IrAgNi2Al4 (R-3m)

This crystal was derived from IrRhNi2Al4 (R-3m) by replacing Rh by Ag.

Structure relaxed by r2SCAN in our DFT code. Relaxed separately: the hybrid HSE06 (our DFT code), PBEsol (our DFT code) and the hybrid HISS+SOC (our DFT code).

Computing times, on virtual CPUs of a shared AMD EPYC server
Method | k-points | One run
r2SCAN (our DFT code) | 11×11×11 | 96 s on 1 CPU
PBEsol (our DFT code) | 11×11×11 | 89 s on 1 CPU
rSCAN (VASP) | 11×11×11 | not given
HSE06 (our DFT code) | 9×9×9 | 46 s on 8 CPUs
HISS+SOC (our DFT code) | 9×9×9 | 2.9 min on 16 CPUs
One run is the wall time to compute the 8-atom cell from scratch, at fixed geometry with those k-points, plus any analysis of its bands, orbitals and charges, which differs between methods.

The properties listed below are for a state with no moment on Ni. HSE06 tends to make a metal's bands too wide and its moments too large, so a GGA is often nearer to measurement. HISS+SOC tends to make a metal's bands too wide and its moments too large, so a GGA is often nearer to measurement. HISS is a doubly range-separated hybrid on PBE, with exact exchange only at middle range. The density of states is a broadened average over interpolated bands, and can be 20% or more from the value at the Fermi level itself.

The crystal is trigonal, R-3m (No. 166, hexagonal axes), with a = 4.212 Å, c = 20.732 Å. Its sites are Al 6c (0, 0, 0.1283), 6c (0, 0, 0.3778); Ni 6c (0, 0, 0.2482); Ag 3a (0, 0, 0); Ir 3b (0, 0, 1/2).

Property | Method and value
Formation energy (eV/atom) | r2SCAN gives −0.551, HSE06 gives −0.605, PBEsol gives −0.543
Volume per atom (Å³) | r2SCAN gives 13.27, HSE06 gives 13.30, PBEsol gives 13.21, HISS+SOC gives 13.17
Bulk modulus (GPa) | r2SCAN gives 171, PBEsol gives 169
Density of states at E_F (states/eV per atom) | r2SCAN gives 0.33, HSE06 gives 0.24, PBEsol gives 0.35, HISS+SOC gives 0.22
Shear modulus (GPa) | r2SCAN gives 67, PBEsol gives 62
Debye temperature from elasticity (K) | r2SCAN gives 403, PBEsol gives 387
Highest phonon at Γ (cm⁻¹) | PBEsol gives 326

It has no band gap in r2SCAN, and the states at the Fermi level are mainly Ni d and Al p. It has none in HSE06 or HISS+SOC either.

At 0 K, PBEsol finds no imaginary vibration at the zone centre.